Relaxed structures: LiYRhSb

In LiYRhSb, every Sb atom was replaced by P, As or Bi. Each began in the structure of LiYRhSb, and the atoms and the lattice relaxed within its symmetry.

LiYRhSb (F-43m), relaxed in TM (VASP):
{"group": "F-43m", "cell": {"a": 6.573}, "sites": [["Li", "4a", 0, 0, 0], ["Rh", "4b", 0, 0, 0.5], ["Sb", "4d", 0.25, 0.25, 0.75], ["Y", "4c", 0.25, 0.25, 0.25]]}

LiYRhSb (F-43m), relaxed in vdW-DF (SIESTA):
{"group": "F-43m", "cell": {"a": 6.751}, "sites": [["Li", "4a", 0, 0, 0], ["Rh", "4b", 0, 0, 0.5], ["Sb", "4d", 0.25, 0.25, 0.75], ["Y", "4c", 0.25, 0.25, 0.25]]}

LiYRhP (F-43m), relaxed in PBEsol (Quantum ESPRESSO):
{"group": "F-43m", "cell": {"a": 6.23}, "sites": [["Li", "4a", 0, 0, 0], ["P", "4d", 0.25, 0.25, 0.75], ["Rh", "4b", 0, 0, 0.5], ["Y", "4c", 0.25, 0.25, 0.25]]}

LiYRhP (F-43m), relaxed in LDA (GPAW):
{"group": "F-43m", "cell": {"a": 6.189}, "sites": [["Li", "4a", 0, 0, 0], ["P", "4d", 0.25, 0.25, 0.75], ["Rh", "4b", 0, 0, 0.5], ["Y", "4c", 0.25, 0.25, 0.25]]}

LiYRhP (F-43m), relaxed in TM (VASP):
{"group": "F-43m", "cell": {"a": 6.248}, "sites": [["Li", "4a", 0, 0, 0], ["P", "4d", 0.25, 0.25, 0.75], ["Rh", "4b", 0, 0, 0.5], ["Y", "4c", 0.25, 0.25, 0.25]]}

LiYRhP (F-43m), relaxed in vdW-DF (SIESTA):
{"group": "F-43m", "cell": {"a": 6.418}, "sites": [["Li", "4a", 0, 0, 0], ["P", "4d", 0.25, 0.25, 0.75], ["Rh", "4b", 0, 0, 0.5], ["Y", "4c", 0.25, 0.25, 0.25]]}

LiYRhAs (F-43m), relaxed in PBEsol (Quantum ESPRESSO):
{"group": "F-43m", "cell": {"a": 6.349}, "sites": [["As", "4d", 0.25, 0.25, 0.75], ["Li", "4a", 0, 0, 0], ["Rh", "4b", 0, 0, 0.5], ["Y", "4c", 0.25, 0.25, 0.25]]}

LiYRhAs (F-43m), relaxed in LDA (GPAW):
{"group": "F-43m", "cell": {"a": 6.301}, "sites": [["As", "4d", 0.25, 0.25, 0.75], ["Li", "4a", 0, 0, 0], ["Rh", "4b", 0, 0, 0.5], ["Y", "4c", 0.25, 0.25, 0.25]]}

LiYRhAs (F-43m), relaxed in TM (VASP):
{"group": "F-43m", "cell": {"a": 6.361}, "sites": [["As", "4d", 0.25, 0.25, 0.75], ["Li", "4a", 0, 0, 0], ["Rh", "4b", 0, 0, 0.5], ["Y", "4c", 0.25, 0.25, 0.25]]}

LiYRhAs (F-43m), relaxed in vdW-DF (SIESTA):
{"group": "F-43m", "cell": {"a": 6.553}, "sites": [["As", "4d", 0.25, 0.25, 0.75], ["Li", "4a", 0, 0, 0], ["Rh", "4b", 0, 0, 0.5], ["Y", "4c", 0.25, 0.25, 0.25]]}

LiYRhBi (F-43m), relaxed in PBEsol (Quantum ESPRESSO):
{"group": "F-43m", "cell": {"a": 6.688}, "sites": [["Bi", "4d", 0.25, 0.25, 0.75], ["Li", "4a", 0, 0, 0], ["Rh", "4b", 0, 0, 0.5], ["Y", "4c", 0.25, 0.25, 0.25]]}

LiYRhBi (F-43m), relaxed in LDA (GPAW):
{"group": "F-43m", "cell": {"a": 6.624}, "sites": [["Bi", "4d", 0.25, 0.25, 0.75], ["Li", "4a", 0, 0, 0], ["Rh", "4b", 0, 0, 0.5], ["Y", "4c", 0.25, 0.25, 0.25]]}

LiYRhBi (F-43m), relaxed in TM (VASP):
{"group": "F-43m", "cell": {"a": 6.7}, "sites": [["Bi", "4d", 0.25, 0.25, 0.75], ["Li", "4a", 0, 0, 0], ["Rh", "4b", 0, 0, 0.5], ["Y", "4c", 0.25, 0.25, 0.25]]}

LiYRhBi (F-43m), relaxed in vdW-DF (SIESTA):
{"group": "F-43m", "cell": {"a": 6.884}, "sites": [["Bi", "4d", 0.25, 0.25, 0.75], ["Li", "4a", 0, 0, 0], ["Rh", "4b", 0, 0, 0.5], ["Y", "4c", 0.25, 0.25, 0.25]]}

LiYRhAs (F-43m), held on the lattice of LiYRhSb, relaxed in r2SCAN (VASP):
{"group": "F-43m", "cell": {"a": 6.622}, "sites": [["As", "4d", 0.25, 0.25, 0.75], ["Li", "4a", 0, 0, 0], ["Rh", "4b", 0, 0, 0.5], ["Y", "4c", 0.25, 0.25, 0.25]]}

LiYRhAs (F-43m), held on the lattice of LiYRhSb, relaxed in PBEsol (Quantum ESPRESSO):
{"group": "F-43m", "cell": {"a": 6.566}, "sites": [["As", "4d", 0.25, 0.25, 0.75], ["Li", "4a", 0, 0, 0], ["Rh", "4b", 0, 0, 0.5], ["Y", "4c", 0.25, 0.25, 0.25]]}

LiYRhAs (F-43m), held on the lattice of LiYRhSb, relaxed in LDA (GPAW):
{"group": "F-43m", "cell": {"a": 6.508}, "sites": [["As", "4d", 0.25, 0.25, 0.75], ["Li", "4a", 0, 0, 0], ["Rh", "4b", 0, 0, 0.5], ["Y", "4c", 0.25, 0.25, 0.25]]}

LiYRhAs (F-43m), held on the lattice of LiYRhSb, relaxed in TM (VASP):
{"group": "F-43m", "cell": {"a": 6.571}, "sites": [["As", "4d", 0.25, 0.25, 0.75], ["Li", "4a", 0, 0, 0], ["Rh", "4b", 0, 0, 0.5], ["Y", "4c", 0.25, 0.25, 0.25]]}

LiYRhAs (F-43m), held on the lattice of LiYRhSb, relaxed in vdW-DF (SIESTA):
{"group": "F-43m", "cell": {"a": 6.751}, "sites": [["As", "4d", 0.25, 0.25, 0.75], ["Li", "4a", 0, 0, 0], ["Rh", "4b", 0, 0, 0.5], ["Y", "4c", 0.25, 0.25, 0.25]]}
